Crystal record: NiReS4 (P2/m)

This crystal was built from MnReS4 (P2/m; itself made from MnS2 by substitution) by replacing Mn by Cr, then replacing Cr by Ni.

Structure relaxed by PBEsol in the program VASP. Relaxed separately: the machine-learned potential PET-OMat-S.

Computing times, on virtual CPUs of a shared server
Method | k-points | One run
PBEsol (VASP) | 7×11×6 | 4.7 min on 1 CPU
PET-OMat-S | n/a | under 1 s on 1 CPU
One run is the wall time to compute the 6-atom cell from scratch, at fixed geometry with those k-points, plus any analysis of its bands, orbitals and charges, which differs between methods.

A machine-learned potential finds that this structure, once disturbed, distorts and gains at least 28 meV per atom. The density of states is a broadened average over interpolated bands, and can be 20% or more from the value at the Fermi level itself. The properties listed below are for a state with no moment on Ni. The formation energy's elemental references include the S8 molecule.

The crystal is monoclinic (P2/m). Its primitive cell in fractional coordinates:
a, b, c = 4.773, 3.328, 5.64 Å; α, β, γ = 90°, 89.57°, 90°
S 0.6882 0.5 0.1148
S 0.3118 0.5 0.8852
S 0.1832 0 0.3749
S 0.8168 0 0.6251
Ni 0 0 0
Re 0.5 0.5 0.5

At 0 K, PET-OMat-S finds it unstable, with imaginary vibration in a supercell of 48 atoms (down to 120i cm⁻¹).

Method | Formation energy (eV/atom) | Volume per atom (Å³) | Bulk modulus (GPa) | Density of states at E_F (states/eV per atom)
PBEsol | −0.383 | 14.93 | n/a | 0.51
PET-OMat-S | −0.244 | 15.81 | 122 | n/a

It has no band gap in PBEsol, and the states at the Fermi level are mainly Ni d, Re d and S p.